Relaxed structures: YNiSb

A uniaxial stress strained YNiSb along [001]. Positive strain is tensile. The atoms and the rest of the lattice relaxed, so that the only stress is the imposed one.

YNiSb (F-43m), -1.5% uniaxial strain along [001], relaxed in PBEsol (VASP):
{"group": "I-4m2", "cell": {"a": 4.447, "c": 6.176}, "sites": [["Ni", "2d", 0, 0.5, 0.75], ["Sb", "2a", 0, 0, 0], ["Y", "2b", 0, 0, 0.5]]}

YNiSb (F-43m), -1.5% uniaxial strain along [001], relaxed in LDA (GPAW):
{"group": "I-4m2", "cell": {"a": 4.397, "c": 6.107}, "sites": [["Ni", "2d", 0, 0.5, 0.75], ["Sb", "2a", 0, 0, 0], ["Y", "2b", 0, 0, 0.5]]}

YNiSb (F-43m), +1.5% uniaxial strain along [001], relaxed in PBEsol (VASP):
{"group": "I-4m2", "cell": {"a": 4.422, "c": 6.365}, "sites": [["Ni", "2d", 0, 0.5, 0.75], ["Sb", "2a", 0, 0, 0], ["Y", "2b", 0, 0, 0.5]]}

YNiSb (F-43m), +1.5% uniaxial strain along [001], relaxed in LDA (GPAW):
{"group": "I-4m2", "cell": {"a": 4.372, "c": 6.293}, "sites": [["Ni", "2d", 0, 0.5, 0.75], ["Sb", "2a", 0, 0, 0], ["Y", "2b", 0, 0, 0.5]]}

YNiSb (F-43m), +3% uniaxial strain along [001], relaxed in PBEsol (VASP):
{"group": "I-4m2", "cell": {"a": 4.41, "c": 6.459}, "sites": [["Ni", "2d", 0, 0.5, 0.75], ["Sb", "2a", 0, 0, 0], ["Y", "2b", 0, 0, 0.5]]}

YNiSb (F-43m), +3% uniaxial strain along [001], relaxed in LDA (GPAW):
{"group": "I-4m2", "cell": {"a": 4.361, "c": 6.386}, "sites": [["Ni", "2d", 0, 0.5, 0.75], ["Sb", "2a", 0, 0, 0], ["Y", "2b", 0, 0, 0.5]]}

YNiSb (F-43m), +3% uniaxial strain along [001], other dimensions held, relaxed in PBEsol (VASP):
{"group": "I-4m2", "cell": {"a": 4.434, "c": 6.459}, "sites": [["Ni", "2d", 0, 0.5, 0.75], ["Sb", "2a", 0, 0, 0], ["Y", "2b", 0, 0, 0.5]]}

YNiSb (F-43m), +3% uniaxial strain along [001], other dimensions held, relaxed in LDA (GPAW):
{"group": "I-4m2", "cell": {"a": 4.384, "c": 6.386}, "sites": [["Ni", "2d", 0, 0.5, 0.75], ["Sb", "2a", 0, 0, 0], ["Y", "2b", 0, 0, 0.5]]}
